Relaxed structures: VPt4Pd2

One point defect at a time was put into VPt4Pd2: V-on-Pd antisite; V-on-Pt antisite (next to 3 Pd, 8 Pt and 1 V); Pd-on-Pt antisite (next to 4 Pd, 6 Pt and 2 V). The perfect cell has 28 atoms. Its lattice was held, and the atoms relaxed.

A neutral V-on-Pd antisite in VPt4Pd2 (C2/m), 28-atom cell, relaxed in r2SCAN:
28
Lattice="0.8959 3.8721 -6.1074 0.8959 -3.8721 -6.1074 -8.7356 0 0.0067" pbc="T T T"
Pd -0.836 0 -11.385
Pt -3.425 0 -10.502
Pt -6.021 0 -9.632
Pt -0.032 0 -8.657
Pt -4.385 -1.931 -8.625
Pt -4.385 1.931 -8.625
Pt -6.984 -1.843 -7.782
Pt -6.984 1.843 -7.782
Pt -2.724 0 -7.739
V -5.249 0 -7.048
Pd -0.855 -1.95 -6.931
Pd -0.855 1.95 -6.931
V -3.429 -2.014 -6.078
V 0.828 0 -6.069
V -3.429 2.014 -6.078
Pd -6.059 -1.87 -5.306
Pd -1.684 0 -5.259
Pd -6.059 1.87 -5.306
Pt -4.271 0 -4.553
Pt 0.087 -1.979 -4.4
Pt 0.087 1.979 -4.4
Pt -2.611 -1.934 -3.529
Pt -6.951 0 -3.525
Pt -2.611 1.934 -3.529
Pt -0.839 0 -2.555
Pt -3.553 0 -1.734
Pd -6.141 0 -0.8
V -0.003 0 -0.057

A neutral V-on-Pd antisite in VPt4Pd2 (C2/m), 28-atom cell, relaxed in PBEsol:
28
Lattice="0.8911 3.8526 -6.0744 0.8911 -3.8526 -6.0744 -8.6701 0 0.0094" pbc="T T T"
Pd -0.829 0 -11.323
Pt -3.401 0 -10.438
Pt -5.985 0 -9.57
Pt -4.344 -1.921 -8.585
Pt -0.018 0 -8.614
Pt -4.344 1.921 -8.585
Pt -6.923 -1.848 -7.74
Pt -2.687 0 -7.712
Pt -6.923 1.848 -7.74
V -5.196 0 -6.994
Pd -0.84 -1.938 -6.894
Pd -0.84 1.938 -6.894
V -3.407 -1.989 -6.049
V 0.831 0 -6.044
V -3.407 1.989 -6.049
Pd -6.021 -1.872 -5.269
Pd -6.021 1.872 -5.269
Pd -1.684 0 -5.236
Pt -4.25 0 -4.509
Pt 0.078 -1.962 -4.371
Pt 0.078 1.962 -4.371
Pt -2.59 -1.924 -3.508
Pt -6.899 0 -3.503
Pt -2.59 1.924 -3.508
Pt -0.839 0 -2.547
Pt -3.518 0 -1.724
Pd -6.081 0 -0.797
V -0.003 0 -0.046

A neutral V-on-Pt antisite (next to 3 Pd, 8 Pt and 1 V) in VPt4Pd2 (C2/m), 28-atom cell, relaxed in r2SCAN:
28
Lattice="0.8959 3.8721 -6.1074 0.8959 -3.8721 -6.1074 -8.7356 0 0.0067" pbc="T T T"
Pd -0.836 0 -11.4
Pt -3.439 0 -10.487
V -6.037 0 -9.548
Pt -4.39 -1.912 -8.701
Pt 0.025 0 -8.692
Pt -4.39 1.912 -8.701
Pt -6.998 -1.903 -7.835
Pt -2.669 0 -7.773
Pt -6.998 1.903 -7.835
Pd -0.825 -1.912 -6.915
Pd -5.267 0 -6.93
Pd -0.825 1.912 -6.915
V -3.476 -1.927 -6.103
V -7.825 0 -6.116
V -3.476 1.927 -6.103
Pd -6.106 -2.018 -5.28
Pd -1.709 0 -5.253
Pd -6.106 2.018 -5.28
Pt 0.106 -2.022 -4.383
Pt -4.306 0 -4.403
Pt 0.106 2.022 -4.383
Pt -6.965 0 -3.589
Pt -2.597 -1.944 -3.532
Pt -2.597 1.944 -3.532
Pt -0.865 0 -2.563
Pt -3.512 0 -1.688
Pd -6.102 0 -0.863
V -0.025 0 -0.004

A neutral V-on-Pt antisite (next to 3 Pd, 8 Pt and 1 V) in VPt4Pd2 (C2/m), 28-atom cell, relaxed in PBEsol:
28
Lattice="0.8911 3.8526 -6.0744 0.8911 -3.8526 -6.0744 -8.6701 0 0.0094" pbc="T T T"
Pd -0.828 0 -11.334
Pt -3.415 0 -10.426
V -5.996 0 -9.501
Pt -4.347 -1.906 -8.65
Pt -4.347 1.906 -8.65
Pt 0.035 0 -8.646
Pt -6.938 -1.896 -7.789
Pt -6.938 1.896 -7.789
Pt -2.638 0 -7.741
Pd -0.817 -1.904 -6.882
Pd -5.216 0 -6.897
Pd -0.817 1.904 -6.882
V -3.448 -1.919 -6.07
V -7.767 0 -6.077
V -3.448 1.919 -6.07
Pd -6.062 -2 -5.244
Pd -1.706 0 -5.227
Pd -6.062 2 -5.244
Pt 0.097 -2.001 -4.359
Pt -4.28 0 -4.374
Pt 0.097 2.001 -4.359
Pt -6.913 0 -3.554
Pt -2.577 -1.934 -3.51
Pt -2.577 1.934 -3.51
Pt -0.857 0 -2.554
Pt -3.479 0 -1.681
Pd -6.053 0 -0.85
V -0.025 0 -0.005

A neutral Pd-on-Pt antisite (next to 4 Pd, 6 Pt and 2 V) in VPt4Pd2 (C2/m), 28-atom cell, relaxed in r2SCAN:
28
Lattice="0.8959 3.8721 -6.1074 0.8959 -3.8721 -6.1074 -8.7356 0 0.0067" pbc="T T T"
V -6.927 0 -12.202
Pd -0.848 0 -11.386
Pd -3.412 0 -10.5
Pt -6.06 0 -9.639
Pt -4.361 -1.936 -8.675
Pt -0.005 0 -8.675
Pt -4.361 1.936 -8.675
Pt -7.016 -1.934 -7.797
Pt -2.646 0 -7.794
Pt -7.016 1.934 -7.797
Pd -0.857 -1.942 -6.926
Pd -5.223 0 -6.929
Pd -0.857 1.942 -6.926
V -3.459 -1.904 -6.124
V -7.837 0 -6.1
V -3.459 1.904 -6.124
Pd -6.083 -1.939 -5.28
Pd -1.71 0 -5.277
Pd -6.083 1.939 -5.28
Pt 0.069 -1.943 -4.405
Pt -4.294 0 -4.406
Pt 0.069 1.943 -4.405
Pt -2.592 -1.937 -3.54
Pt -6.954 0 -3.541
Pt -2.592 1.937 -3.54
Pt -0.88 0 -2.562
Pt -3.546 0 -1.695
Pd -6.112 0 -0.815

A neutral Pd-on-Pt antisite (next to 4 Pd, 6 Pt and 2 V) in VPt4Pd2 (C2/m), 28-atom cell, relaxed in PBEsol:
28
Lattice="0.8911 3.8526 -6.0744 0.8911 -3.8526 -6.0744 -8.6701 0 0.0094" pbc="T T T"
V -6.874 0 -12.135
Pd -0.838 0 -11.322
Pd -3.389 0 -10.439
Pt -6.014 0 -9.583
Pt -4.322 -1.926 -8.63
Pt 0.004 0 -8.631
Pt -4.322 1.926 -8.63
Pt -6.953 -1.925 -7.757
Pt -2.617 0 -7.757
Pt -6.953 1.925 -7.757
Pd -0.843 -1.931 -6.89
Pd -5.176 0 -6.891
Pd -0.843 1.931 -6.89
V -3.434 -1.902 -6.085
V -7.777 0 -6.064
V -3.434 1.902 -6.085
Pd -6.042 -1.928 -5.248
Pd -1.704 0 -5.247
Pd -6.042 1.928 -5.248
Pt 0.064 -1.931 -4.378
Pt -4.268 0 -4.377
Pt 0.064 1.931 -4.378
Pt -2.574 -1.928 -3.516
Pt -6.903 0 -3.515
Pt -2.574 1.928 -3.516
Pt -0.871 0 -2.552
Pt -3.512 0 -1.688
Pd -6.062 0 -0.81
